Computed properties of Sb3Al3P5As (P3m1)

Sb3Al3P5As was modelled from In3Al3P5As (P3m1; itself made from InP by substitution) by replacing In by Sb.

The geometry is from PBEsol (VASP, 450 eV cutoff) under symmetry constraints.

Computing times, on virtual CPUs of a shared server
Method | k-points | One run
PBEsol (VASP) | 9×9×2 | 4.9 min on 1 CPU
HSE06 (VASP) | 5×5×1 | 17 min on 2 CPUs
One run is the wall time to compute the 12-atom cell from scratch, at fixed geometry with those k-points, plus any analysis of its bands, orbitals and charges, which differs between methods.

The cell's proportions changed by 23% as it relaxed. A machine-learned potential finds that this structure, once disturbed, distorts and gains at least 61 meV per atom. The density of states is a broadened average over interpolated bands, and can be 20% or more from the value at the Fermi level itself. The formation energy's elemental references include orthorhombic P.

Property | PBEsol
Formation energy (eV/atom) | −0.053
Volume per atom (Å³) | 25.14
Density of states within 0.4 eV of E_F (states/eV per atom) | 0.29

It has no band gap in PBEsol, and the states at the Fermi level are mainly P p and Sb p. The machine-learned potential MACE-MPA-0 has no result, as it relaxes the crystal to another structure.

The crystal is trigonal (P3m1). Its primitive cell in extended XYZ format, in Å:
12
Lattice="1.9287 3.3407 0 -3.8575 0 0 0 0 23.4056" pbc="T T T"
Al -1.929 1.114 4.38
Al 0 2.227 7.521
Al 0 2.227 15.379
P -1.929 1.114 6.814
P 0 2.227 3.646
P -1.929 1.114 14.76
P 0 2.227 9.958
P -1.929 1.114 22.668
As 0 2.227 17.987
Sb 0 2.227 0.657
Sb -1.929 1.114 11.319
Sb -1.929 1.114 19.493